Relaxed structures: InGa4As5

In InGa4As5, one As atom in 15 (site 4 of 5) was replaced by Si, Ge or Se. All runs used one cell of 30 atoms, in which the atoms and the lattice relaxed.

InGa4As5 (Cm), relaxed in r2SCAN (our DFT code):
{"group": "Cm", "cell": {"a": 13.479, "b": 4.066, "c": 9.964, "beta": 119.41}, "sites": [["As", "2a", 0.011, 0, 0.7688], ["As", "2a", 0.1024, 0.5, 0.1542], ["As", "2a", 0.1883, 0, 0.5468], ["As", "2a", 0.3025, 0.5, 0.9471], ["As", "2a", 0.396, 0, 0.3339], ["Ga", "2a", 0.0037, 0, 0.0091], ["Ga", "2a", 0.0962, 0.5, 0.397], ["Ga", "2a", 0.2032, 0, 0.8027], ["Ga", "2a", 0.2976, 0.5, 0.191], ["In", "2a", 0.3992, 0, 0.5995]]}

InGa4As5 (Cm), relaxed in vdW-DF3-opt2 (Quantum ESPRESSO):
{"group": "Cm", "cell": {"a": 13.605, "b": 4.089, "c": 10.059, "beta": 119.39}, "sites": [["As", "2a", 0.0111, 0, 0.769], ["As", "2a", 0.1026, 0.5, 0.1544], ["As", "2a", 0.1887, 0, 0.5472], ["As", "2a", 0.3026, 0.5, 0.9475], ["As", "2a", 0.3963, 0, 0.3345], ["Ga", "2a", 0.0033, 0, 0.0089], ["Ga", "2a", 0.0962, 0.5, 0.3967], ["Ga", "2a", 0.2031, 0, 0.8024], ["Ga", "2a", 0.2974, 0.5, 0.1907], ["In", "2a", 0.3988, 0, 0.5988]]}

InGa4As5 (Cm), relaxed in r2SCAN+D3(BJ)-ATM (our DFT code):
{"group": "Cm", "cell": {"a": 13.428, "b": 4.05, "c": 9.926, "beta": 119.41}, "sites": [["As", "2a", 0.011, 0, 0.7689], ["As", "2a", 0.1025, 0.5, 0.1542], ["As", "2a", 0.1882, 0, 0.5468], ["As", "2a", 0.3025, 0.5, 0.947], ["As", "2a", 0.3959, 0, 0.3337], ["Ga", "2a", 0.0037, 0, 0.0092], ["Ga", "2a", 0.0962, 0.5, 0.397], ["Ga", "2a", 0.2033, 0, 0.8028], ["Ga", "2a", 0.2975, 0.5, 0.1908], ["In", "2a", 0.3991, 0, 0.5994]]}

Si substituting for As (site 4 of 5) in InGa4As5 (Cm), 1 in 15, relaxed in r2SCAN (our DFT code):
30
Lattice="-6.7414 -6.0757 -0.0073 -6.7414 6.0757 -0.0073 4.8935 0 -8.68" pbc="T T T"
Ga -1.854 -2.018 -8.606
Ga -8.583 0 -8.602
Ga -1.854 2.018 -8.606
As -1.219 -4.041 -7.343
As -1.213 0 -7.334
As -1.219 4.041 -7.343
Ga -5.504 -1.973 -6.998
Ga 1.234 0 -7.029
Ga -5.504 1.973 -6.998
As -4.886 -4.045 -5.798
Si -4.872 0 -5.803
As -4.886 4.045 -5.798
Ga -2.557 0 -5.256
Ga -2.496 -4.053 -5.233
Ga -2.496 4.053 -5.233
As -1.974 -2.019 -3.943
As -8.719 0 -3.931
As -1.974 2.019 -3.943
In -6.105 0 -3.572
In -6.135 -4.039 -3.491
In -6.135 4.039 -3.491
As -5.465 -2.004 -2.006
As -12.205 0 -2.014
As -5.465 2.004 -2.006
Ga -3.037 -2.026 -1.729
Ga -9.777 0 -1.718
Ga -3.037 2.026 -1.729
As -9.158 -2.031 -0.463
As -2.399 0 -0.464
As -9.158 2.031 -0.463

Si substituting for As (site 4 of 5) in InGa4As5 (Cm), 1 in 15, relaxed in PBEsol (our DFT code):
30
Lattice="-6.7253 -6.065 -0.0071 -6.7253 6.065 -0.0071 4.882 0 -8.6577" pbc="T T T"
Ga -1.853 -2.014 -8.582
Ga -8.563 0 -8.577
Ga -1.853 2.014 -8.582
As -1.215 -4.033 -7.325
As -1.21 0 -7.314
As -1.215 4.033 -7.325
Ga -5.492 -1.97 -6.979
Ga 1.231 0 -7.01
Ga -5.492 1.97 -6.979
As -4.875 -4.037 -5.782
Si -4.86 0 -5.788
As -4.875 4.037 -5.782
Ga -2.488 -4.046 -5.218
Ga -2.548 0 -5.241
Ga -2.488 4.046 -5.218
As -1.966 -2.014 -3.934
As -8.695 0 -3.92
As -1.966 2.014 -3.934
In -6.09 0 -3.565
In -6.119 -4.031 -3.482
In -6.119 4.031 -3.482
As -5.454 -1.998 -2.002
As -12.178 0 -2.01
As -5.454 1.998 -2.002
Ga -3.028 -2.022 -1.726
Ga -9.753 0 -1.713
Ga -3.028 2.022 -1.726
As -9.139 -2.028 -0.461
As -2.393 0 -0.464
As -9.139 2.028 -0.461

Si substituting for As (site 4 of 5) in InGa4As5 (Cm), 1 in 15, relaxed in vdW-DF3-opt2 (Quantum ESPRESSO):
30
Lattice="-6.7802 -6.1098 -0.008 -6.7802 6.1098 -0.008 4.9207 0 -8.7351" pbc="T T T"
Ga -1.867 -2.029 -8.66
Ga -8.635 0 -8.654
Ga -1.867 2.029 -8.66
As -1.224 -4.063 -7.389
As -1.223 0 -7.378
As -1.224 4.063 -7.389
Ga 1.239 0 -7.076
Ga -5.533 -1.977 -7.041
Ga -5.533 1.977 -7.041
As -4.916 -4.066 -5.836
Si -4.901 0 -5.839
As -4.916 4.066 -5.836
Ga -2.51 -4.077 -5.265
Ga -2.579 0 -5.29
Ga -2.51 4.077 -5.265
As -1.984 -2.027 -3.971
As -8.765 0 -3.955
As -1.984 2.027 -3.971
In -6.137 0 -3.603
In -6.17 -4.061 -3.516
In -6.17 4.061 -3.516
As -5.5 -2.013 -2.021
As -12.278 0 -2.028
As -5.5 2.013 -2.021
Ga -3.053 -2.038 -1.743
Ga -9.831 0 -1.729
Ga -3.053 2.038 -1.743
As -9.213 -2.044 -0.465
As -2.414 0 -0.47
As -9.213 2.044 -0.465

Si substituting for As (site 4 of 5) in InGa4As5 (Cm), 1 in 15, relaxed in r2SCAN+D3(BJ)-ATM (our DFT code):
30
Lattice="-6.716 -6.0598 -0.0043 -6.716 6.0598 -0.0043 4.8788 0 -8.6385" pbc="T T T"
Ga -1.845 -2.012 -8.561
Ga -8.546 0 -8.554
Ga -1.845 2.012 -8.561
As -1.211 -4.03 -7.307
As -1.204 0 -7.297
As -1.211 4.03 -7.307
Ga -5.481 -1.97 -6.957
Ga 1.233 0 -6.994
Ga -5.481 1.97 -6.957
As -4.866 -4.036 -5.769
Si -4.85 0 -5.776
As -4.866 4.036 -5.769
Ga -2.486 -4.041 -5.206
Ga -2.545 0 -5.228
Ga -2.486 4.041 -5.206
As -1.964 -2.014 -3.923
As -8.685 0 -3.91
As -1.964 2.014 -3.923
In -6.082 0 -3.551
In -6.109 -4.029 -3.469
In -6.109 4.029 -3.469
As -5.444 -1.998 -1.995
As -12.158 0 -1.999
As -5.444 1.998 -1.995
Ga -3.024 -2.019 -1.717
Ga -9.739 0 -1.703
Ga -3.024 2.019 -1.717
As -9.123 -2.026 -0.457
As -2.388 0 -0.461
As -9.123 2.026 -0.457

Si substituting for As (site 4 of 5) in InGa4As5 (Cm), 1 in 15, relaxed in HSE06 (our DFT code):
30
Lattice="-6.7547 -6.093 -0.0008 -6.7547 6.093 -0.0008 4.9115 0 -8.7212" pbc="T T T"
Ga -1.849 -2.026 -8.646
Ga -8.592 0 -8.635
Ga -1.849 2.026 -8.646
As -1.215 -4.053 -7.374
As -1.211 0 -7.368
As -1.215 4.053 -7.374
Ga 1.245 0 -7.057
Ga -5.503 -1.98 -7.021
Ga -5.503 1.98 -7.021
As -4.893 -4.058 -5.809
Si -4.882 0 -5.811
As -4.893 4.058 -5.809
Ga -2.492 -4.066 -5.254
Ga -2.547 0 -5.276
Ga -2.492 4.066 -5.254
As -1.971 -2.025 -3.956
As -1.971 2.025 -3.956
As -8.729 0 -3.937
In -6.112 0 -3.575
In -6.142 -4.051 -3.5
In -6.142 4.051 -3.5
As -5.479 -2.011 -2.014
As -12.232 0 -2.017
As -5.479 2.011 -2.014
Ga -3.043 -2.033 -1.736
Ga -9.795 0 -1.718
Ga -3.043 2.033 -1.736
As -9.179 -2.038 -0.454
As -2.409 0 -0.462
As -9.179 2.038 -0.454

Ge substituting for As (site 4 of 5) in InGa4As5 (Cm), 1 in 15, relaxed in r2SCAN (our DFT code):
30
Lattice="-6.7487 -6.0942 -0.0039 -6.7487 6.0942 -0.0039 4.9031 0 -8.6756" pbc="T T T"
Ga -1.855 -2.024 -8.599
Ga -8.586 0 -8.592
Ga -1.855 2.024 -8.599
As -1.223 -4.052 -7.341
As -1.204 0 -7.335
As -1.223 4.052 -7.341
Ga -5.515 -2.005 -6.998
Ga 1.244 0 -7.024
Ga -5.515 2.005 -6.998
As -4.889 -4.064 -5.79
Ge -4.873 0 -5.799
As -4.889 4.064 -5.79
Ga -2.498 -4.063 -5.229
Ga -2.528 0 -5.245
Ga -2.498 4.063 -5.229
As -1.968 -2.03 -3.937
As -8.734 0 -3.926
As -1.968 2.03 -3.937
In -6.136 -4.049 -3.479
In -6.126 0 -3.54
In -6.136 4.049 -3.479
As -5.467 -2.012 -2
As -12.221 0 -2.01
As -5.467 2.012 -2
Ga -3.037 -2.028 -1.725
Ga -9.794 0 -1.71
Ga -3.037 2.028 -1.725
As -9.168 -2.037 -0.463
As -2.398 0 -0.464
As -9.168 2.037 -0.463

Ge substituting for As (site 4 of 5) in InGa4As5 (Cm), 1 in 15, relaxed in PBEsol (our DFT code):
30
Lattice="-6.7325 -6.0785 -0.0058 -6.7325 6.0785 -0.0058 4.8889 0 -8.6602" pbc="T T T"
Ga -1.857 -2.018 -8.583
Ga -8.569 0 -8.578
Ga -1.857 2.018 -8.583
As -1.223 -4.04 -7.329
As -1.204 0 -7.322
As -1.223 4.04 -7.329
Ga -5.506 -2 -6.992
Ga 1.238 0 -7.013
Ga -5.506 2 -6.992
As -4.879 -4.052 -5.78
Ge -4.862 0 -5.79
As -4.879 4.052 -5.78
Ga -2.491 -4.054 -5.219
Ga -2.518 0 -5.235
Ga -2.491 4.054 -5.219
As -1.961 -2.023 -3.933
As -8.711 0 -3.919
As -1.961 2.023 -3.933
In -6.12 -4.036 -3.476
In -6.111 0 -3.538
In -6.12 4.036 -3.476
As -5.456 -2.005 -1.997
As -12.196 0 -2.011
As -5.456 2.005 -1.997
Ga -3.029 -2.023 -1.726
Ga -9.772 0 -1.711
Ga -3.029 2.023 -1.726
As -9.149 -2.033 -0.466
As -2.393 0 -0.464
As -9.149 2.033 -0.466

Ge substituting for As (site 4 of 5) in InGa4As5 (Cm), 1 in 15, relaxed in vdW-DF3-opt2 (Quantum ESPRESSO):
30
Lattice="-6.7884 -6.1393 0.0001 -6.7884 6.1393 0.0001 4.9371 0 -8.7194" pbc="T T T"
Ga -1.863 -2.039 -8.637
Ga -8.632 0 -8.625
Ga -1.863 2.039 -8.637
As -1.224 -4.081 -7.376
As -1.208 0 -7.368
As -1.224 4.081 -7.376
Ga 1.256 0 -7.059
Ga -5.542 -2.015 -7.019
Ga -5.542 2.015 -7.019
As -4.917 -4.093 -5.815
Ge -4.896 0 -5.824
As -4.917 4.093 -5.815
Ga -2.51 -4.094 -5.252
Ga -2.544 0 -5.268
Ga -2.51 4.094 -5.252
As -1.974 -2.044 -3.957
As -1.974 2.044 -3.957
As -8.778 0 -3.939
In -6.158 0 -3.558
In -6.168 -4.08 -3.49
In -6.168 4.08 -3.49
As -5.501 -2.024 -2.013
As -12.293 0 -2.014
As -5.501 2.024 -2.013
Ga -3.054 -2.044 -1.731
Ga -9.849 0 -1.71
Ga -3.054 2.044 -1.731
As -9.224 -2.052 -0.458
As -2.412 0 -0.467
As -9.224 2.052 -0.458

Ge substituting for As (site 4 of 5) in InGa4As5 (Cm), 1 in 15, relaxed in r2SCAN+D3(BJ)-ATM (our DFT code):
30
Lattice="-6.7228 -6.0698 -0.0043 -6.7228 6.0698 -0.0043 4.8838 0 -8.6434" pbc="T T T"
Ga -1.85 -2.015 -8.566
Ga -8.553 0 -8.56
Ga -1.85 2.015 -8.566
As -1.219 -4.035 -7.314
As -1.2 0 -7.306
As -1.219 4.035 -7.314
Ga -5.495 -1.998 -6.974
Ga 1.238 0 -6.999
Ga -5.495 1.998 -6.974
As -4.871 -4.047 -5.77
Ge -4.854 0 -5.78
As -4.871 4.047 -5.77
Ga -2.489 -4.047 -5.209
Ga -2.517 0 -5.225
Ga -2.489 4.047 -5.209
As -1.961 -2.022 -3.923
As -8.702 0 -3.911
As -1.961 2.022 -3.923
In -6.112 -4.032 -3.467
In -6.103 0 -3.529
In -6.112 4.032 -3.467
As -5.446 -2.003 -1.992
As -12.174 0 -2.002
As -5.446 2.003 -1.992
Ga -3.025 -2.02 -1.719
Ga -9.756 0 -1.704
Ga -3.025 2.02 -1.719
As -9.133 -2.029 -0.463
As -2.388 0 -0.462
As -9.133 2.029 -0.463

Se substituting for As (site 4 of 5) in InGa4As5 (Cm), 1 in 15, relaxed in r2SCAN (our DFT code):
30
Lattice="-6.7635 -6.1545 -0.0103 -6.7635 6.1545 -0.0103 4.9057 0 -8.7127" pbc="T T T"
Ga -8.613 0 -8.665
Ga -1.846 -2.056 -8.639
Ga -1.846 2.056 -8.639
As -1.237 -4.112 -7.385
As -1.234 0 -7.391
As -1.237 4.112 -7.385
Ga -5.55 -2.135 -7.112
Ga -5.55 2.135 -7.112
Ga 1.231 0 -7.05
As -4.9 -4.114 -5.808
Se -4.908 0 -5.817
As -4.9 4.114 -5.808
Ga -2.5 -4.1 -5.265
Ga -2.5 4.1 -5.265
Ga -2.416 0 -5.232
As -8.765 0 -3.983
As -2.006 -2.063 -3.95
As -2.006 2.063 -3.95
In -6.172 -4.109 -3.5
In -6.172 4.109 -3.5
In -6.21 0 -3.402
As -5.473 -2.072 -2.025
As -12.248 0 -2.048
As -5.473 2.072 -2.025
Ga -3.04 -2.045 -1.709
Ga -9.817 0 -1.743
Ga -3.04 2.045 -1.709
As -9.163 -2.043 -0.489
As -2.412 0 -0.459
As -9.163 2.043 -0.489

Se substituting for As (site 4 of 5) in InGa4As5 (Cm), 1 in 15, relaxed in PBEsol (our DFT code):
30
Lattice="-6.7474 -6.1442 -0.0088 -6.7474 6.1442 -0.0088 4.8959 0 -8.6909" pbc="T T T"
Ga -1.838 -2.052 -8.615
Ga -8.592 0 -8.64
Ga -1.838 2.052 -8.615
As -1.233 -4.106 -7.367
As -1.231 0 -7.373
As -1.233 4.106 -7.367
Ga -5.534 -2.127 -7.089
Ga -5.534 2.127 -7.089
Ga 1.227 0 -7.03
As -4.888 -4.107 -5.79
Se -4.897 0 -5.799
As -4.888 4.107 -5.79
Ga -2.491 -4.093 -5.25
Ga -2.413 0 -5.217
Ga -2.491 4.093 -5.25
As -8.741 0 -3.972
As -2.001 -2.06 -3.938
As -2.001 2.06 -3.938
In -6.158 -4.104 -3.492
In -6.158 4.104 -3.492
In -6.191 0 -3.394
As -5.46 -2.071 -2.022
As -12.219 0 -2.043
As -5.46 2.071 -2.022
Ga -3.032 -2.042 -1.701
Ga -9.789 0 -1.737
Ga -3.032 2.042 -1.701
As -9.14 -2.038 -0.487
As -2.409 0 -0.457
As -9.14 2.038 -0.487

Se substituting for As (site 4 of 5) in InGa4As5 (Cm), 1 in 15, relaxed in vdW-DF3-opt2 (Quantum ESPRESSO):
30
Lattice="-6.804 -6.1969 -0.0096 -6.804 6.1969 -0.0096 4.9359 0 -8.7647" pbc="T T T"
Ga -1.855 -2.07 -8.688
Ga -8.664 0 -8.716
Ga -1.855 2.07 -8.688
As -1.244 -4.142 -7.43
As -1.242 0 -7.436
As -1.244 4.142 -7.43
Ga -5.581 -2.147 -7.151
Ga -5.581 2.147 -7.151
Ga 1.237 0 -7.092
As -4.93 -4.143 -5.839
Se -4.938 0 -5.849
As -4.93 4.143 -5.839
Ga -2.513 -4.129 -5.296
Ga -2.432 0 -5.26
Ga -2.513 4.129 -5.296
As -2.018 -2.079 -3.971
As -8.815 0 -4.007
As -2.018 2.079 -3.971
In -6.21 -4.139 -3.521
In -6.21 4.139 -3.521
In -6.243 0 -3.424
As -12.321 0 -2.063
As -5.508 -2.089 -2.041
As -5.508 2.089 -2.041
Ga -9.872 0 -1.752
Ga -3.059 -2.06 -1.716
Ga -3.059 2.06 -1.716
As -9.216 -2.056 -0.493
As -2.428 0 -0.463
As -9.216 2.056 -0.493

Se substituting for As (site 4 of 5) in InGa4As5 (Cm), 1 in 15, relaxed in r2SCAN+D3(BJ)-ATM (our DFT code):
30
Lattice="-6.7372 -6.1308 -0.0102 -6.7372 6.1308 -0.0102 4.8867 0 -8.6792" pbc="T T T"
Ga -1.838 -2.048 -8.604
Ga -8.58 0 -8.631
Ga -1.838 2.048 -8.604
As -1.231 -4.097 -7.356
As -1.23 0 -7.362
As -1.231 4.097 -7.356
Ga -5.528 -2.125 -7.085
Ga -5.528 2.125 -7.085
Ga 1.225 0 -7.023
As -4.882 -4.097 -5.787
Se -4.889 0 -5.796
As -4.882 4.097 -5.787
Ga -2.491 -4.085 -5.245
Ga -2.408 0 -5.211
Ga -2.491 4.085 -5.245
As -8.731 0 -3.968
As -2 -2.055 -3.935
As -2 2.055 -3.935
In -6.149 -4.093 -3.488
In -6.149 4.093 -3.488
In -6.185 0 -3.391
As -5.451 -2.065 -2.016
As -12.201 0 -2.04
As -5.451 2.065 -2.016
Ga -3.027 -2.038 -1.701
Ga -9.778 0 -1.736
Ga -3.027 2.038 -1.701
As -9.126 -2.035 -0.488
As -2.402 0 -0.458
As -9.126 2.035 -0.488
